Relaxed structures: Ag6Cu

One point defect at a time was put into Ag6Cu: Ag vacancy (site 3 of 3); Cu interstitial. The perfect cell has 28 atoms. Its lattice was held, and the atoms relaxed.

A neutral Ag vacancy (site 3 of 3) in Ag6Cu (R-3m), 28-atom cell, relaxed in r2SCAN:
{"group": "R3m", "cell": {"a": 5.756, "c": 48.356}, "sites": [["Ag", "3a", 0, 0, 0.2105], ["Ag", "3a", 0, 0, 0.3585], ["Ag", "3a", 0, 0, 0.6423], ["Ag", "3a", 0, 0, 0.7899], ["Ag", "3a", 0, 0, 0.9261], ["Ag", "9b", 0.0004, 0.5002, 0.6425], ["Ag", "9b", 0.0015, 0.5007, 0.789], ["Ag", "9b", 0.1667, 0.3335, 0.543], ["Ag", "9b", 0.1669, 0.3338, 0.4072], ["Ag", "9b", 0.1669, 0.3338, 0.2597], ["Ag", "9b", 0.1676, 0.3353, 0.6921], ["Cu", "3a", 0, 0, 0.4996], ["Cu", "9b", 0.1708, 0.3416, 0.8329]]}

A neutral Ag vacancy (site 3 of 3) in Ag6Cu (R-3m), 28-atom cell, relaxed in PBEsol:
{"group": "R3m", "cell": {"a": 5.689, "c": 47.852}, "sites": [["Ag", "3a", 0, 0, 0.0737], ["Ag", "3a", 0, 0, 0.2106], ["Ag", "3a", 0, 0, 0.3577], ["Ag", "3a", 0, 0, 0.6416], ["Ag", "3a", 0, 0, 0.7894], ["Ag", "9b", 0, 0.5, 0.7899], ["Ag", "9b", 0.0002, 0.5001, 0.9263], ["Ag", "9b", 0.0003, 0.5002, 0.0735], ["Ag", "9b", 0.0019, 0.5009, 0.6413], ["Ag", "9b", 0.1669, 0.3338, 0.6908], ["Ag", "9b", 0.1674, 0.3349, 0.5446], ["Cu", "3a", 0, 0, 0.5004], ["Cu", "9b", 0.005, 0.5025, 0.5004]]}

A neutral Cu interstitial in Ag6Cu (R-3m), 28-atom cell, relaxed in r2SCAN:
29
Lattice="2.8781 4.9849 0 2.8781 -4.9849 0 -2.8781 1.6616 -16.1187" pbc="T T T"
Cu 1.374 1.722 -15.956
Cu -1.07 -0.976 -15.799
Ag -1.086 1.815 -15.755
Cu 1.177 -0.769 -15.642
Ag -0.057 5.372 -13.869
Ag -0.073 0.304 -13.665
Ag 1.255 2.812 -13.625
Cu 1.27 -2.076 -13.496
Ag -1.527 1.137 -11.453
Ag -0.099 -1.371 -11.367
Ag 1.377 1.101 -11.401
Ag -0.108 3.637 -11.392
Ag 1.389 -0.608 -9.055
Ag -0.043 1.869 -9.114
Ag 2.843 1.864 -9.111
Ag 1.389 4.383 -9.072
Ag 1.433 -2.376 -6.819
Ag 1.45 2.611 -6.831
Ag -0.005 0.154 -6.724
Ag 2.874 0.157 -6.74
Ag 2.925 -1.667 -4.598
Ag 2.919 3.326 -4.528
Ag 1.48 0.881 -4.338
Ag 4.363 0.875 -4.343
Ag 1.611 -1.103 -2.306
Ag 4.293 -1.116 -2.286
Ag 2.985 1.428 -1.899
Ag 2.98 -3.681 -1.8
Cu 2.974 3.557 -0.417

A neutral Cu interstitial in Ag6Cu (R-3m), 28-atom cell, relaxed in PBEsol:
29
Lattice="2.8447 4.9271 0 2.8447 -4.9271 0 -2.8447 1.6424 -15.9507" pbc="T T T"
Cu 1.353 1.711 -15.785
Cu -1.068 -0.951 -15.627
Ag -1.078 1.789 -15.597
Cu 1.163 -0.766 -15.482
Ag -0.049 5.302 -13.723
Ag -0.065 0.307 -13.517
Ag 1.258 2.779 -13.472
Cu 1.267 -2.063 -13.349
Ag -1.504 1.114 -11.323
Ag 1.369 1.082 -11.278
Ag -0.098 3.588 -11.265
Ag -0.089 -1.359 -11.24
Ag 1.377 -0.605 -8.958
Ag -0.04 1.843 -9.016
Ag 2.812 1.839 -9.014
Ag 1.376 4.328 -8.972
Ag 1.431 2.58 -6.76
Ag 1.416 -2.348 -6.749
Ag -0.006 0.152 -6.655
Ag 2.84 0.157 -6.669
Ag 2.887 -1.641 -4.556
Ag 2.88 3.292 -4.485
Ag 1.458 0.876 -4.299
Ag 4.309 0.872 -4.301
Ag 1.586 -1.088 -2.291
Ag 4.234 -1.099 -2.272
Ag 2.94 1.412 -1.887
Ag 2.938 -3.634 -1.789
Cu 2.93 3.524 -0.429
